Orthorhombic Mg2NbAs3 from first principles

This crystal was derived from Mg2SbN3 (Cmc21) by replacing N by As, then replacing Sb by Nb.

Structure relaxed by r2SCAN in the program VASP. Relaxed separately: PBEsol (GPAW) and the machine-learned potential PET-MAD-S 1.6+D3(BJ).

Computing times, on virtual CPUs of a shared Intel Xeon server
Method | k-points | One run
r2SCAN (VASP) | 4×4×4 | not given
PBEsol (GPAW) | 4×4×4 | 2.9 min on 4 CPUs
HLE17 (VASP) | 4×4×4 | not given
HSE06 (VASP) | 3×3×2 | not given
sX-LDA (VASP) | 3×3×2 | not given
PET-MAD-S 1.6+D3(BJ) | n/a | under 1 s on 1 CPU
PBEsol+DMFT (w2dynamics) | 6×6×6 | not given
One run is the wall time to compute the 12-atom cell from scratch, at fixed geometry with those k-points, plus any analysis of its bands, orbitals and charges, which differs between methods. DMFT's k-points and times are for primitive cells, which can have fewer atoms, and one run covers its bands and all the iterations of its loop.

The cell's proportions changed by 47% as it relaxed. Optical values are for the mean permittivity over polarisations, from direct transitions, broadened by 0.1 eV or more, and lack excitons, local fields and phonons. They have a k-mesh of their own (6×6×6), which can leave them a few per cent off. Free electrons have Gaussian fillings of 0.2 eV here, and an assumed damping of 0.1 eV. In tests on known metals, the reflectance of orange or red light was typically 5 points off, but up to 30 in coloured ones such as copper and gold. In tests on known crystals, the index and extinction at 193 nm were typically 0.1 off, and at times 0.6.

data_Mg2NbAs3
_symmetry_space_group_name_H-M 'Cmc21'
_symmetry_Int_Tables_number 36
_cell_length_a 13.757
_cell_length_b 7.748
_cell_length_c 5.341
_cell_angle_alpha 90
_cell_angle_beta 90
_cell_angle_gamma 90
loop_
_atom_site_label
_atom_site_fract_x
_atom_site_fract_y
_atom_site_fract_z
As1 0 0.3311 0.024
As2 0.3439 0.3122 0.0805
Mg1 0.1718 0.1541 0.0833
Nb1 0 0.6553 0.002

Mg has 5 As at 2.66 to 2.75 Å; Nb has 5 As at 2.50 to 2.79 Å.

Property | Method and value
Formation energy (eV/atom) | r2SCAN gives −0.470, PBEsol gives −0.300, PET-MAD-S 1.6+D3(BJ) gives −0.453
Volume per atom (Å³) | r2SCAN gives 23.72, PBEsol gives 23.08, PET-MAD-S 1.6+D3(BJ) gives 23.51
Reflectance at 589 nm (%) | r2SCAN gives 44.9, PBEsol gives 43.7
Refractive index at 589 nm | r2SCAN gives 3.12, PBEsol gives 3.09
Extinction coefficient at 193 nm | r2SCAN gives 2.17, PBEsol gives 2.23
Bulk modulus (GPa) | PET-MAD-S 1.6+D3(BJ) gives 63

It has no band gap in r2SCAN. Dynamical mean-field theory (PBEsol+DMFT in w2dynamics; U = 3 eV and J = 0.48 eV on Nb d; a static U of 2 eV on As p) describes the paramagnet at 600 K. Such results depend on U and J, and some true Mott insulators stay metals. The paramagnet is a Fermi liquid. It has a mass enhancement of 1.1 and no large unscreened d moment.

At 0 K, PET-MAD-S 1.6+D3(BJ) finds no imaginary vibration in a supercell of 24 atoms.